Crystal record: W3Rh2Pt (P3m1)

W3Rh2Pt was built from Ru3Rh2Pt (P3m1; itself made from Rh by substitution) by replacing Ru by W.

Our DFT code relaxed the cell in r2SCAN, with our DFT code's soft PAW datasets, plane waves to 500 eV, Gaussian smearing of 0.1 eV. A copy was also relaxed with the hybrid HSE06 (our DFT code).

Computing times, on virtual CPUs of a shared AMD EPYC server
Method | k-points | One run
r2SCAN (our DFT code) | 16×16×3 | 84 s on 1 CPU
MS2 (VASP) | 16×16×3 | not given
mBEEF (VASP) | 16×16×3 | not given
HSE06 (our DFT code) | 13×13×3 | 73 s on 6 CPUs
One run is the wall time to compute the 6-atom cell from scratch, at fixed geometry with those k-points, plus any analysis of its bands, orbitals and charges, which differs between methods.

The plasma energy is the unscreened one, from the bands' slopes on the Fermi surface, which was sampled on a fine grid of its own, and not on the k-mesh. It is not the plasmon's energy, which is shifted by transitions between bands. Among metals that have been measured, Drude fits to optical data mostly come within 10% of such values for simple and noble metals. They are up to about 40% lower for transition metals and their compounds, and lower still for strongly correlated ones. The mean over directions is a root mean square, and can be far from the value in any one direction: here the values in the basal plane and along c differ by a factor of up to 2.0. Spin-orbit coupling can matter with Pt and W: in tests on metals with 5d elements, it lowered the plasma energy by 5% typically and 17% at most. The product ρλ of resistivity and mean free path follows from the Fermi surface alone, which was sampled on a fine grid of its own, and not on the k-mesh. It assumes one mean free path λ for all electrons, and gives neither ρ nor λ by itself. The smaller it is, the less resistivity a thin film's or wire's surfaces add. As a guide to real films it is rough: among metals that have been measured, fits to resistivity against thickness match it for some, and are larger for most, at times tenfold. The mean over directions is a harmonic one, and can be far from the value in any one direction: here the values in the basal plane and along c differ by a factor of up to 3.1. Spin-orbit coupling can matter with Pt and W: in tests on W and Pt, it raised ρλ by 10 to 25%. HSE06 tends to make a metal's bands too wide and its moments too large, so a GGA is often nearer to measurement.

data_W3Rh2Pt
_symmetry_space_group_name_H-M 'P3m1'
_symmetry_Int_Tables_number 156
_cell_length_a 2.765
_cell_length_b 2.765
_cell_length_c 13.694
_cell_angle_alpha 90
_cell_angle_beta 90
_cell_angle_gamma 120
loop_
_atom_site_label
_atom_site_fract_x
_atom_site_fract_y
_atom_site_fract_z
W1 0 0 0.0083
W2 0 0 0.5005
W3 0.6667 0.3333 0.8275
Rh1 0.3333 0.6667 0.163
Rh2 0.3333 0.6667 0.6644
Pt1 0.6667 0.3333 0.3363

Method | Formation energy (eV/atom) | Volume per atom (Å³) | Drude plasma energy (mean over directions), in eV | Resistivity times mean free path, ρλ (mean over directions), in 10⁻¹⁶ Ω m²
r2SCAN | 0.025 | 15.12 | 5.67 | 7.77
HSE06 | 0.026 | 14.97 | n/a | n/a

It has no band gap in r2SCAN, and the states at the Fermi level are mainly W d and Rh d. It has none in HSE06 either. The machine-learned potential SevenNet-l3i5 disagrees on the formation energy, giving −0.111 eV/atom.

At 0 K, PBEsol in our DFT code finds it unstable against strain. In r2SCAN it is unstable against its elements.